Relaxed structures: Nb4CN3

In Nb4CN3, every Nb atom was replaced by Ti or Ta. Each began in the structure of Nb4CN3, and the atoms and the lattice relaxed within its symmetry.

Ta4CN3 (P-3m1), unstable to distortion according to a learned potential, relaxed in PBEsol (VASP):
{"group": "P-3m1", "cell": {"a": 3.047, "c": 10.741}, "sites": [["C", "1b", 0, 0, 0.5], ["N", "1a", 0, 0, 0], ["N", "2d", "1/3", "2/3", 0.7507], ["Ta", "2d", "1/3", "2/3", 0.1214], ["Ta", "2d", "1/3", "2/3", 0.3866]]}
